Relaxed structures: MoCr3B4

One point defect at a time was put into MoCr3B4: Cr vacancy (site 1 of 2); Cr vacancy (site 2 of 2). The perfect cell has 24 atoms. Its lattice was held, and the atoms relaxed.

A neutral Cr vacancy (site 1 of 2) in MoCr3B4 (Amm2), 24-atom cell, relaxed in PBEsol (VASP):
23
Lattice="-5.8902 0 0 0 4.4539 3.9807 0 4.4539 -3.9807" pbc="T T T"
Cr -4.437 4.454 -2.849
Cr -5.887 2.959 -1.167
Mo -2.925 2.969 -1.203
Cr -5.887 5.948 -1.167
Mo -2.925 5.939 -1.203
B -4.472 1.499 -0.506
B -4.466 4.454 -0.528
B -1.426 4.454 -0.476
B -4.472 7.409 -0.506
B -1.432 1.457 -0.449
B -1.432 7.451 -0.449
B -0.027 1.442 0.549
B -2.942 1.482 0.51
B -5.888 4.454 0.507
B -2.941 4.454 0.511
B -2.942 7.426 0.51
B -0.027 7.466 0.549
Cr -4.471 2.969 1.121
Cr -4.471 5.938 1.121
Cr -1.422 2.968 1.158
Cr -1.422 5.94 1.158
Mo -2.946 4.454 2.798
Cr -0.019 4.454 2.848

A neutral Cr vacancy (site 2 of 2) in MoCr3B4 (Amm2), 24-atom cell, relaxed in PBEsol (VASP):
{"group": "Amm2", "cell": {"a": 5.89, "b": 8.908, "c": 7.961}, "sites": [["B", "2a", 0, 0, 0.5655], ["B", "2b", 0.5, 0, 0.5673], ["B", "4c", 0.2415, 0, 0.4403], ["B", "4d", 0, 0.1653, 0.0651], ["B", "4e", 0.5, 0.1678, 0.066], ["B", "8f", 0.2361, 0.1634, 0.9357], ["Cr", "4c", 0.2438, 0, 0.1417], ["Cr", "4d", 0, 0.1666, 0.3541], ["Cr", "8f", 0.2436, 0.1675, 0.6444], ["Mo", "2b", 0.5, 0, 0.8522], ["Mo", "4e", 0.5, 0.1674, 0.3529]]}
